Relaxed structures: LaY

In LaY, every La atom was replaced by Sc, Pr or Gd. Each began in the structure of LaY, and the atoms and the lattice relaxed within its symmetry.

LaY (R-3m), relaxed in PBEsol (GPAW):
{"group": "R-3m", "cell": {"a": 3.599, "c": 17.27}, "sites": [["La", "3b", 0, 0, 0.5], ["Y", "3a", 0, 0, 0]]}

ScY (R-3m), relaxed in PBEsol (GPAW):
{"group": "R-3m", "cell": {"a": 3.385, "c": 16.318}, "sites": [["Sc", "3b", 0, 0, 0.5], ["Y", "3a", 0, 0, 0]]}

GdY (R-3m), held on the lattice of LaY, spin-polarized, relaxed in PBE (VASP):
{"group": "R-3m", "cell": {"a": 3.679, "c": 17.669}, "sites": [["Gd", "3b", 0, 0, 0.5], ["Y", "3a", 0, 0, 0]]}
